Relaxed structures: WTeMoO9

The Mo and W atoms of WTeMoO9 were arranged in different patterns on the sites that they share. All patterns used one cell of 24 atoms with 4 of these sites, and the atoms and the lattice relaxed.

WTeMoO9 (P3m1), relaxed in PBEsol (GPAW):
{"group": "P3m1", "cell": {"a": 5.348, "c": 6.547}, "sites": [["Mo", "1a", 0, 0, 0.0014], ["O", "3d", 0.1663, 0.3325, 0.8339], ["O", "3d", 0.3335, 0.1667, 0.1655], ["O", "3d", 0.5005, 0.0011, 0.5002], ["Te", "1c", "2/3", "1/3", 0.3331], ["W", "1b", "1/3", "2/3", 0.6666]]}

WTeMoO9 (P-3m1), P-3m1 order with 0% unlike pairs, unstable to distortion according to a learned potential, relaxed in PBEsol (GPAW):
{"group": "P-3m1", "cell": {"a": 5.349, "c": 13.092}, "sites": [["Mo", "2d", "1/3", "2/3", 0.0832], ["O", "3e", 0, 0.5, 0], ["O", "3f", 0, 0.5, 0.5], ["O", "6i", 0.166, 0.3321, 0.6669], ["O", "6i", 0.1666, 0.3332, 0.1656], ["Te", "2c", 0, 0, 0.2492], ["W", "2d", "1/3", "2/3", 0.5841]]}
